Relaxed structures: BaMgZn2

In BaMgZn2, every Mg atom was replaced by Al or Ag. Each began in the structure of BaMgZn2, and the atoms and the lattice relaxed within its symmetry.

BaMgZn2 (Fm-3m), relaxed in PBEsol (our DFT code):
{"group": "Fm-3m", "cell": {"a": 7.31}, "sites": [["Ba", "4a", 0, 0, 0], ["Mg", "4b", 0, 0, 0.5], ["Zn", "8c", 0.25, 0.25, 0.25]]}

BaMgZn2 (Fm-3m), relaxed in WC (GPAW):
{"group": "Fm-3m", "cell": {"a": 7.323}, "sites": [["Ba", "4a", 0, 0, 0], ["Mg", "4b", 0, 0, 0.5], ["Zn", "8c", 0.25, 0.25, 0.25]]}

BaAlZn2 (Fm-3m), unstable to distortion according to a learned potential, relaxed in PBEsol (our DFT code):
{"group": "Fm-3m", "cell": {"a": 7.105}, "sites": [["Al", "4b", 0, 0, 0.5], ["Ba", "4a", 0, 0, 0], ["Zn", "8c", 0.25, 0.25, 0.25]]}

BaAlZn2 (Fm-3m), unstable to distortion according to a learned potential, relaxed in WC (GPAW):
{"group": "Fm-3m", "cell": {"a": 7.132}, "sites": [["Al", "4b", 0, 0, 0.5], ["Ba", "4a", 0, 0, 0], ["Zn", "8c", 0.25, 0.25, 0.25]]}

BaAgZn2 (Fm-3m), unstable to distortion according to a learned potential, relaxed in PBEsol (our DFT code):
{"group": "Fm-3m", "cell": {"a": 7.149}, "sites": [["Ag", "4b", 0, 0, 0.5], ["Ba", "4a", 0, 0, 0], ["Zn", "8c", 0.25, 0.25, 0.25]]}

BaAgZn2 (Fm-3m), unstable to distortion according to a learned potential, relaxed in WC (GPAW):
{"group": "Fm-3m", "cell": {"a": 7.168}, "sites": [["Ag", "4b", 0, 0, 0.5], ["Ba", "4a", 0, 0, 0], ["Zn", "8c", 0.25, 0.25, 0.25]]}

BaAgZn2 (Fm-3m), held on the lattice of BaMgZn2, relaxed in r2SCAN (our DFT code):
{"group": "Fm-3m", "cell": {"a": 7.435}, "sites": [["Ag", "4b", 0, 0, 0.5], ["Ba", "4a", 0, 0, 0], ["Zn", "8c", 0.25, 0.25, 0.25]]}

BaAgZn2 (Fm-3m), held on the lattice of BaMgZn2, relaxed in PBEsol (our DFT code):
{"group": "Fm-3m", "cell": {"a": 7.31}, "sites": [["Ag", "4b", 0, 0, 0.5], ["Ba", "4a", 0, 0, 0], ["Zn", "8c", 0.25, 0.25, 0.25]]}

BaAgZn2 (Fm-3m), held on the lattice of BaMgZn2, relaxed in WC (GPAW):
{"group": "Fm-3m", "cell": {"a": 7.323}, "sites": [["Ag", "4b", 0, 0, 0.5], ["Ba", "4a", 0, 0, 0], ["Zn", "8c", 0.25, 0.25, 0.25]]}
